Ge2HfO4 (P42/mbc)

This crystal was built from Sn2TiO4 (P42/mbc) by replacing Ti by Hf, then replacing Sn by Ge.

How was it computed?
Structure relaxed by r2SCAN in our DFT code. Also run on that structure: the hybrid HSE06 (VASP). Relaxed separately: PBEsol (our DFT code) and the machine-learned potential MACE-MPA-0.

Computing times, on virtual CPUs of a shared Intel Xeon server
Method | k-points | One run
r2SCAN (our DFT code) | 2×2×3 | 93 s on 2 CPUs
PBEsol (our DFT code) | 2×2×3 | 96 s on 1 CPU
r2SCAN+rVV10 (our DFT code) | 2×2×3 | 60 s on 2 CPUs
HSE06 (VASP) | 1×1×2 | not given
r2SCANh (VASP) | 1×1×2 | not given
MACE-MPA-0 | n/a | 1.7 s on 1 CPU
One run is the wall time to compute the 28-atom cell from scratch, at fixed geometry with those k-points, plus any analysis of its bands, orbitals and charges, which differs between methods.

Where are the atoms?
The crystal is tetragonal, P42/mbc (No. 135), with a = 8.427 Å, c = 6.140 Å. Its sites are O 8g (0.177, 0.323, 1/4), 8h (0.390, 0.123, 0); Hf 4d (0, 1/2, 1/4); Ge 8h (0.162, 0.174, 0). Hf has 6 O at 2.07 to 2.10 Å; Ge has 3 O at 1.97 to 1.99 Å.

What is known of its stability?
At 0 K, r2SCAN finds no imaginary vibration at the zone centre.

What does the calculation predict?
Band gap (eV): r2SCAN gives 2.21, HSE06 gives 2.84, PBEsol gives 1.87
Formation energy (eV/atom): r2SCAN gives −2.224, PBEsol gives −2.129, MACE-MPA-0 gives −2.233
Volume per atom (Å³): r2SCAN gives 15.57, PBEsol gives 15.51, MACE-MPA-0 gives 16.46
Mean static permittivity: r2SCAN gives 17.5, PBEsol gives 18.2
Bulk modulus (GPa): PBEsol gives 67, MACE-MPA-0 gives 53
Harmonic-mean electron mass (m_e): r2SCAN gives 0.646, PBEsol gives 0.582
Long-wavelength refractive index: r2SCAN gives 2.13, PBEsol gives 2.23
Shear modulus (GPa): PBEsol gives 22, MACE-MPA-0 gives 20
Highest TO phonon at Γ (cm⁻¹): r2SCAN gives 694, PBEsol gives 674, MACE-MPA-0 gives 605

In r2SCAN the gap is nearly direct; the valence edge is mainly O p and Ge s; the conduction edge is mainly Hf d and Ge p.